Hf4ZrN4 (I4/m)

The starting structure is a calculated one from the Alexandria database (agm006035306).

How was it computed?
We optimised the atoms and lattice with plane-wave r2SCAN in our DFT code, keeping the symmetry. For comparison we relaxed it with the hybrid HSE06 (our DFT code), PBEsol (our DFT code) and the machine-learned potential PET-MAD-S 1.6.

Computing times, on virtual CPUs of a shared AMD EPYC server
Method | k-points | One run
r2SCAN (our DFT code) | 9×9×9 | 96 s on 1 CPU
r2SCAN (VASP) | 9×9×9 | not given
PBEsol (our DFT code) | 9×9×9 | 62 s on 1 CPU
r2SCAN-L (VASP) | 9×9×9 | not given
r2SCAN+SOC (our DFT code) | 9×9×9 | 2.1 min on 2 CPUs
HSE06 (our DFT code) | 9×9×9 | 42 s on 16 CPUs
PET-MAD-S 1.6 | n/a | under 1 s on 1 CPU
One run is the wall time to compute the 9-atom cell from scratch, at fixed geometry with those k-points, plus any analysis of its bands, orbitals and charges, which differs between methods.

HSE06 tends to make a metal's bands too wide and its moments too large, so a GGA is often nearer to measurement. The density of states is a broadened average over interpolated bands, and can be 20% or more from the value at the Fermi level itself. The k-mesh alone can make changes of about 3% in the density of states, so its trend here is hardly resolved.

Where are the atoms?
data_Hf4ZrN4
_symmetry_space_group_name_H-M 'I4/m'
_symmetry_Int_Tables_number 87
_cell_length_a 7.202
_cell_length_b 7.202
_cell_length_c 4.504
_cell_angle_alpha 90
_cell_angle_beta 90
_cell_angle_gamma 90
loop_
_atom_site_label
_atom_site_fract_x
_atom_site_fract_y
_atom_site_fract_z
N1 0.3068 0.1008 0
Zr1 0 0 0
Hf1 0.1926 0.3934 0

What does the calculation predict?
Property | r2SCAN | HSE06 | PBEsol | PET-MAD-S 1.6
Formation energy (eV/atom) | −1.726 | −1.626 | −1.728 | −1.766
Volume per atom (Å³) | 12.98 | 12.93 | 12.75 | 12.98
Bulk modulus (GPa) | n/a | n/a | 240 | 210
Density of states at E_F (states/eV per atom) | 0.41 | 0.32 | 0.42 | n/a
Shear modulus (GPa) | n/a | n/a | 130 | 136
Debye temperature from elasticity (K) | n/a | n/a | 458 | 468
Highest phonon at Γ (cm⁻¹) | n/a | n/a | 554 | 532

It has no band gap in r2SCAN, and the states at the Fermi level are mainly Hf d and Zr d. It has none in HSE06 either.

What is known of its stability?
At 0 K, PBEsol finds no imaginary vibration at the zone centre.